Relaxed structures: W3SiGe5

Films of W3SiGe5 with (010) faces were cut to different thicknesses. Each has the bulk's composition, and bare surfaces. Indices refer to the conventional cell of the ordered crystal (Fmm2). On the tetragonal axes of the simpler crystal in which Ge and Si aren't told apart, (010) is of the type {110}. The in-plane lattice was held at the bulk's, and all atoms relaxed.

The (010) surface of W3SiGe5 (Fmm2), 7.1 Å film, relaxed in PBE (Quantum ESPRESSO):
9
Lattice="4.728 -0.0006 0 -2.336 4.0788 0 0 0 17.7225" pbc="T T F"
Ge 1.115 0.639 6.327
Ge 1.259 3.429 6.434
W -1.136 2.058 6.743
W 0.008 0.005 8.861
Ge 2.345 1.343 8.861
Si 0.011 2.715 8.861
W -1.136 2.058 10.979
Ge 1.259 3.429 11.289
Ge 1.115 0.639 11.395

The (010) surface of W3SiGe5 (Fmm2), 14.1 Å film, relaxed in PBE (Quantum ESPRESSO):
18
Lattice="4.728 -0.0006 0 -2.336 4.0788 0 0 0 24.7779" pbc="T T F"
Ge 1.128 0.646 6.332
Ge 1.267 3.434 6.449
W -1.133 2.059 6.697
Ge 2.357 1.35 8.811
Si -0.01 2.702 8.836
W 2.391 4.078 8.914
Ge 1.172 0.671 11.216
W -1.158 2.045 11.205
Ge 1.218 3.406 11.177
W 0.01 0.006 13.573
Ge 2.386 1.366 13.601
Ge 0.004 2.711 13.561
Si 1.158 0.663 15.942
W 3.559 2.038 15.864
Ge 1.189 3.39 15.967
W 0.035 0.02 18.081
Ge 2.435 1.394 18.329
Ge -0.04 2.685 18.446

The (010) surface of W3SiGe5 (Fmm2), 21.2 Å film, relaxed in PBE (Quantum ESPRESSO):
27
Lattice="4.728 -0.0006 0 -2.336 4.0788 0 0 0 31.8334" pbc="T T F"
Ge 1.13 0.647 6.341
Ge 1.268 3.435 6.451
W -1.133 2.06 6.708
Ge 2.356 1.349 8.817
Si -0.008 2.704 8.841
W 2.389 4.077 8.917
Ge 1.172 0.671 11.214
W -1.155 2.047 11.207
Ge 1.219 3.406 11.173
W 0.015 0.008 13.589
Ge 2.394 1.371 13.592
Ge 0 2.708 13.551
Si 1.132 0.648 15.917
W 3.557 2.037 15.917
Ge 1.216 3.405 15.917
W 0.015 0.008 18.245
Ge 2.394 1.371 18.242
Ge 0 2.708 18.282
Ge 1.172 0.671 20.619
W -1.155 2.047 20.627
Ge 1.219 3.406 20.66
W 2.389 4.077 22.916
Ge 2.356 1.349 23.016
Si -0.008 2.704 22.992
W -1.133 2.06 25.126
Ge 1.268 3.435 25.383
Ge 1.13 0.647 25.492
